Relaxed structures: TiNbMoRu

In TiNbMoRu, every Ru atom was replaced by Al or Rh. Each began in the structure of TiNbMoRu, and the atoms and the lattice relaxed within its symmetry.

TiNbMoRu (F-43m), relaxed in PBEsol (our DFT code):
{"group": "F-43m", "cell": {"a": 6.246}, "sites": [["Mo", "4c", 0.25, 0.25, 0.25], ["Nb", "4b", 0, 0, 0.5], ["Ru", "4d", 0.25, 0.25, 0.75], ["Ti", "4a", 0, 0, 0]]}

TiNbMoRu (F-43m), relaxed in PBE (Quantum ESPRESSO):
{"group": "F-43m", "cell": {"a": 6.314}, "sites": [["Mo", "4c", 0.25, 0.25, 0.25], ["Nb", "4b", 0, 0, 0.5], ["Ru", "4d", 0.25, 0.25, 0.75], ["Ti", "4a", 0, 0, 0]]}

TiNbMoAl (F-43m), relaxed in PBEsol (our DFT code):
{"group": "F-43m", "cell": {"a": 6.35}, "sites": [["Al", "4d", 0.25, 0.25, 0.75], ["Mo", "4c", 0.25, 0.25, 0.25], ["Nb", "4b", 0, 0, 0.5], ["Ti", "4a", 0, 0, 0]]}

TiNbMoAl (F-43m), relaxed in r2SCAN (our DFT code):
{"group": "F-43m", "cell": {"a": 6.395}, "sites": [["Al", "4d", 0.25, 0.25, 0.75], ["Mo", "4c", 0.25, 0.25, 0.25], ["Nb", "4b", 0, 0, 0.5], ["Ti", "4a", 0, 0, 0]]}

TiNbMoRh (F-43m), relaxed in PBE (Quantum ESPRESSO):
{"group": "F-43m", "cell": {"a": 6.329}, "sites": [["Mo", "4c", 0.25, 0.25, 0.25], ["Nb", "4b", 0, 0, 0.5], ["Rh", "4d", 0.25, 0.25, 0.75], ["Ti", "4a", 0, 0, 0]]}

TiNbMoRh (F-43m), relaxed in r2SCAN (our DFT code):
{"group": "F-43m", "cell": {"a": 6.305}, "sites": [["Mo", "4c", 0.25, 0.25, 0.25], ["Nb", "4b", 0, 0, 0.5], ["Rh", "4d", 0.25, 0.25, 0.75], ["Ti", "4a", 0, 0, 0]]}

TiNbMoAl (F-43m), held on the lattice of TiNbMoRu, relaxed in PBEsol (our DFT code):
{"group": "F-43m", "cell": {"a": 6.246}, "sites": [["Al", "4d", 0.25, 0.25, 0.75], ["Mo", "4c", 0.25, 0.25, 0.25], ["Nb", "4b", 0, 0, 0.5], ["Ti", "4a", 0, 0, 0]]}

TiNbMoAl (F-43m), held on the lattice of TiNbMoRu, relaxed in PBE (Quantum ESPRESSO):
{"group": "F-43m", "cell": {"a": 6.314}, "sites": [["Al", "4d", 0.25, 0.25, 0.75], ["Mo", "4c", 0.25, 0.25, 0.25], ["Nb", "4b", 0, 0, 0.5], ["Ti", "4a", 0, 0, 0]]}

TiNbMoAl (F-43m), held on the lattice of TiNbMoRu, relaxed in r2SCAN (our DFT code):
{"group": "F-43m", "cell": {"a": 6.292}, "sites": [["Al", "4d", 0.25, 0.25, 0.75], ["Mo", "4c", 0.25, 0.25, 0.25], ["Nb", "4b", 0, 0, 0.5], ["Ti", "4a", 0, 0, 0]]}
